Sc5CuSe8 (F-43m)

Sc5CuSe8 was modelled from Sc5CuS8 (F-43m) by replacing S by Se.

VASP relaxed the cell in HSE06, with PBE PAW potentials (Sc_sv, Cu, Se), a 500 eV cutoff, Gaussian smearing of 0.02 eV, 25% exact exchange screened at 0.2 1/Å, and energies, forces and stresses corrected to twice the k-points along each axis by r2SCAN's change. A copy was also relaxed with r2SCAN (VASP) and the machine-learned potential PET-MAD-S 1.6.

Computing times, on virtual CPUs of a shared Intel Xeon server
Method | k-points | One run
HSE06 (VASP) | 2×2×2 | 5.3 min on 12 CPUs
r2SCAN (VASP) | 4×4×4 | 3.5 min on 6 CPUs
mBEEF (VASP) | 4×4×4 | 12 min on 2 CPUs
mBJ (VASP) | 4×4×4 | 44 min on 1 CPU
B1WC (VASP) | 2×2×2 | 6.6 min on 6 CPUs
PET-MAD-S 1.6 | n/a | under 1 s on 1 CPU
One run is the wall time to compute the 14-atom cell from scratch, at fixed geometry with those k-points, plus any analysis of its bands, orbitals and charges, which differs between methods. Semilocal runs correct the energies, forces and stresses of HSE06 (VASP) and B1WC (VASP) for a coarse k-mesh, and a single run's time leaves them out.

The HSE06 k-mesh is coarse, which can put its gap about 0.05 eV off.

The crystal is cubic (F-43m). Its primitive cell in extended XYZ format, in Å:
14
Lattice="0 5.5543 5.5543 5.5543 0 5.5543 5.5543 5.5543 0" pbc="T T T"
Se 4.259 6.85 4.259
Se 4.259 4.259 6.85
Se 6.85 6.85 6.85
Se 6.85 4.259 4.259
Se 4.12 1.435 4.12
Se 4.12 4.12 1.435
Se 1.435 1.435 1.435
Se 1.435 4.12 4.12
Sc 8.331 8.331 8.331
Sc 7.008 4.101 7.008
Sc 7.008 7.008 4.101
Sc 4.101 4.101 4.101
Sc 4.101 7.008 7.008
Cu 0 0 0

Property | HSE06 | r2SCAN | PET-MAD-S 1.6
Band gap (eV) | 1.93 | 1.14 | n/a
Formation energy (eV/atom) | −1.746 | −1.738 | −1.735
Volume per atom (Å³) | 24.48 | 24.41 | 24.40
Bulk modulus (GPa) | n/a | n/a | 63
Harmonic-mean electron mass (m_e) | 0.588 | 0.617 | n/a

In HSE06 the gap is direct; the valence edge is mainly Se p and Cu d; the conduction edge is mainly Sc d.

At 0 K, PET-MAD-S 1.6 finds no imaginary vibration at the zone centre.